Relaxed structures: SnPtSe4

A uniaxial stress strained SnPtSe4 along [11-20]. Positive strain is tensile. The atoms and the rest of the lattice relaxed, so that the only stress is the imposed one.

SnPtSe4 (P-3m1), +0.5% uniaxial strain along [11-20], relaxed in PBE+D3(BJ) (VASP):
{"group": "C2/m", "cell": {"a": 6.594, "b": 3.831, "c": 10.708, "beta": 90.23}, "sites": [["Pt", "2a", 0, 0, 0], ["Se", "4i", 0.1668, 0.5, 0.1172], ["Se", "4i", 0.1671, 0.5, 0.65], ["Sn", "2c", 0, 0, 0.5]]}

SnPtSe4 (P-3m1), +1% uniaxial strain along [11-20], relaxed in PBE+D3(BJ) (VASP):
{"group": "C2/m", "cell": {"a": 6.585, "b": 3.85, "c": 10.672, "beta": 90.47}, "sites": [["Pt", "2a", 0, 0, 0], ["Se", "4i", 0.1671, 0.5, 0.1172], ["Se", "4i", 0.1675, 0.5, 0.6503], ["Sn", "2c", 0, 0, 0.5]]}

SnPtSe4 (P-3m1), +1.5% uniaxial strain along [11-20], relaxed in PBE+D3(BJ) (VASP):
{"group": "C2/m", "cell": {"a": 6.576, "b": 3.869, "c": 10.639, "beta": 90.71}, "sites": [["Pt", "2a", 0, 0, 0], ["Se", "4i", 0.1673, 0.5, 0.1173], ["Se", "4i", 0.1679, 0.5, 0.6506], ["Sn", "2c", 0, 0, 0.5]]}

SnPtSe4 (P-3m1), +1.5% uniaxial strain along [11-20], other dimensions held, relaxed in PBE+D3(BJ) (VASP):
{"group": "C2/m", "cell": {"a": 6.603, "b": 3.869, "c": 10.742, "beta": 90.0}, "sites": [["Pt", "2a", 0, 0, 0], ["Se", "4i", 0.1654, 0.5, 0.884], ["Se", "4i", 0.1664, 0.5, 0.3508], ["Sn", "2c", 0, 0, 0.5]]}
